Relaxed structures: SrTiO3

In SrTiO3, one Ti atom in 8 was replaced by Re or Ir. All runs used one cell of 40 atoms, in which the atoms and the lattice relaxed.

Re substituting for Ti in SrTiO3 (I4/mcm), 1 in 8, spin-polarized, relaxed in r2SCAN:
{"group": "I4/m", "cell": {"a": 7.822, "c": 15.684}, "sites": [["O", "4e", 0, 0, 0.126], ["O", "4e", 0, 0, 0.3749], ["O", "8g", 0, 0.5, 0.1252], ["O", "8h", 0.0198, 0.7504, 0.5], ["O", "8h", 0.0207, 0.7478, 0], ["O", "16i", 0.015, 0.25, 0.2505], ["Re", "2a", 0, 0, 0], ["Sr", "16i", 0.2472, 0.7525, 0.3739], ["Ti", "2b", 0, 0, 0.5], ["Ti", "4c", 0, 0.5, 0], ["Ti", "4d", 0, 0.5, 0.25], ["Ti", "4e", 0, 0, 0.2496]]}

Re substituting for Ti in SrTiO3 (I4/mcm), 1 in 8, spin-polarized, relaxed in PBEsol:
{"group": "I4/m", "cell": {"a": 7.779, "c": 15.637}, "sites": [["O", "4e", 0, 0, 0.1254], ["O", "4e", 0, 0, 0.3748], ["O", "8g", 0, 0.5, 0.1251], ["O", "8h", 0.0228, 0.7501, 0.5], ["O", "8h", 0.0234, 0.7502, 0], ["O", "16i", 0.0214, 0.25, 0.2503], ["Re", "2a", 0, 0, 0], ["Sr", "16i", 0.246, 0.7533, 0.3736], ["Ti", "2b", 0, 0, 0.5], ["Ti", "4c", 0, 0.5, 0], ["Ti", "4d", 0, 0.5, 0.25], ["Ti", "4e", 0, 0, 0.2491]]}

Re substituting for Ti in SrTiO3 (I4/mcm), 1 in 8, spin-polarized, relaxed in r2SCAN+D3(BJ)-ATM:
{"group": "I4/m", "cell": {"a": 7.804, "c": 15.654}, "sites": [["O", "4e", 0, 0, 0.126], ["O", "4e", 0, 0, 0.3749], ["O", "8g", 0, 0.5, 0.1252], ["O", "8h", 0.0208, 0.7505, 0.5], ["O", "8h", 0.0217, 0.7478, 0], ["O", "16i", 0.0157, 0.25, 0.2505], ["Re", "2a", 0, 0, 0], ["Sr", "16i", 0.2472, 0.7525, 0.3739], ["Ti", "2b", 0, 0, 0.5], ["Ti", "4c", 0, 0.5, 0], ["Ti", "4d", 0, 0.5, 0.25], ["Ti", "4e", 0, 0, 0.2497]]}

Re substituting for Ti in SrTiO3 (I4/mcm), 1 in 8, spin-polarized, relaxed in HSE06:
{"group": "I4/m", "cell": {"a": 7.802, "c": 15.636}, "sites": [["O", "4e", 0, 0, 0.1269], ["O", "4e", 0, 0, 0.375], ["O", "8g", 0, 0.5, 0.1253], ["O", "8h", 0.0181, 0.7505, 0.5], ["O", "8h", 0.019, 0.7465, 0], ["O", "16i", 0.0125, 0.2501, 0.2508], ["Re", "2a", 0, 0, 0], ["Sr", "16i", 0.2475, 0.7523, 0.374], ["Ti", "2b", 0, 0, 0.5], ["Ti", "4c", 0, 0.5, 0], ["Ti", "4d", 0, 0.5, 0.25], ["Ti", "4e", 0, 0, 0.2497]]}

Re substituting for Ti in SrTiO3 (I4/mcm), 1 in 8, spin-polarized, relaxed in HISS:
{"group": "I4/m", "cell": {"a": 7.773, "c": 15.574}, "sites": [["O", "4e", 0, 0, 0.1274], ["O", "4e", 0, 0, 0.3751], ["O", "8g", 0, 0.5, 0.1254], ["O", "8h", 0.0165, 0.7506, 0.5], ["O", "8h", 0.0173, 0.7457, 0], ["O", "16i", 0.0095, 0.2501, 0.2509], ["Re", "2a", 0, 0, 0], ["Sr", "16i", 0.2478, 0.7521, 0.374], ["Ti", "2b", 0, 0, 0.5], ["Ti", "4c", 0, 0.5, 0], ["Ti", "4d", 0, 0.5, 0.25], ["Ti", "4e", 0, 0, 0.2499]]}

Ir substituting for Ti in SrTiO3 (I4/mcm), 1 in 8, spin-polarized, relaxed in r2SCAN:
{"group": "I4/m", "cell": {"a": 7.799, "c": 15.717}, "sites": [["Ir", "2a", 0, 0, 0], ["O", "4e", 0, 0, 0.1278], ["O", "4e", 0, 0, 0.3755], ["O", "8g", 0, 0.5, 0.1251], ["O", "8h", 0.0223, 0.7494, 0.5], ["O", "8h", 0.0235, 0.7487, 0], ["O", "16i", 0.0175, 0.2503, 0.2513], ["Sr", "16i", 0.2481, 0.751, 0.3736], ["Ti", "2b", 0, 0, 0.5], ["Ti", "4c", 0, 0.5, 0], ["Ti", "4d", 0, 0.5, 0.25], ["Ti", "4e", 0, 0, 0.249]]}

Ir substituting for Ti in SrTiO3 (I4/mcm), 1 in 8, spin-polarized, relaxed in PBEsol:
{"group": "I4/m", "cell": {"a": 7.758, "c": 15.664}, "sites": [["Ir", "2a", 0, 0, 0], ["O", "4e", 0, 0, 0.1272], ["O", "4e", 0, 0, 0.3754], ["O", "8g", 0, 0.5, 0.1252], ["O", "8h", 0.0269, 0.7495, 0.5], ["O", "8h", 0.028, 0.7488, 0], ["O", "16i", 0.0233, 0.2503, 0.2513], ["Sr", "16i", 0.2474, 0.7514, 0.3735], ["Ti", "2b", 0, 0, 0.5], ["Ti", "4c", 0, 0.5, 0], ["Ti", "4d", 0, 0.5, 0.25], ["Ti", "4e", 0, 0, 0.2484]]}

Ir substituting for Ti in SrTiO3 (I4/mcm), 1 in 8, spin-polarized, relaxed in r2SCAN+D3(BJ)-ATM:
{"group": "I4/m", "cell": {"a": 7.781, "c": 15.684}, "sites": [["Ir", "2a", 0, 0, 0], ["O", "4e", 0, 0, 0.1277], ["O", "4e", 0, 0, 0.3755], ["O", "8g", 0, 0.5, 0.1251], ["O", "8h", 0.0229, 0.7495, 0.5], ["O", "8h", 0.024, 0.7485, 0], ["O", "16i", 0.0178, 0.2503, 0.2513], ["Sr", "16i", 0.2481, 0.751, 0.3736], ["Ti", "2b", 0, 0, 0.5], ["Ti", "4c", 0, 0.5, 0], ["Ti", "4d", 0, 0.5, 0.25], ["Ti", "4e", 0, 0, 0.249]]}

Ir substituting for Ti in SrTiO3 (I4/mcm), 1 in 8, spin-polarized, relaxed in HSE06:
{"group": "I4/m", "cell": {"a": 7.775, "c": 15.673}, "sites": [["Ir", "2a", 0, 0, 0], ["O", "4e", 0, 0, 0.1289], ["O", "4e", 0, 0, 0.3762], ["O", "8g", 0, 0.5, 0.125], ["O", "8h", 0.022, 0.7486, 0.5], ["O", "8h", 0.0235, 0.749, 0], ["O", "16i", 0.0147, 0.2505, 0.2517], ["Sr", "16i", 0.2482, 0.7509, 0.3734], ["Ti", "2b", 0, 0, 0.5], ["Ti", "4c", 0, 0.5, 0], ["Ti", "4d", 0, 0.5, 0.25], ["Ti", "4e", 0, 0, 0.2485]]}

Ir substituting for Ti in SrTiO3 (I4/mcm), 1 in 8, spin-polarized, relaxed in HISS:
{"group": "I4/m", "cell": {"a": 7.749, "c": 15.599}, "sites": [["Ir", "2a", 0, 0, 0], ["O", "4e", 0, 0, 0.1289], ["O", "4e", 0, 0, 0.376], ["O", "8g", 0, 0.5, 0.125], ["O", "8h", 0.0185, 0.7489, 0.5], ["O", "8h", 0.0195, 0.7488, 0], ["O", "16i", 0.0112, 0.2505, 0.2516], ["Sr", "16i", 0.2485, 0.751, 0.3735], ["Ti", "2b", 0, 0, 0.5], ["Ti", "4c", 0, 0.5, 0], ["Ti", "4d", 0, 0.5, 0.25], ["Ti", "4e", 0, 0, 0.2487]]}
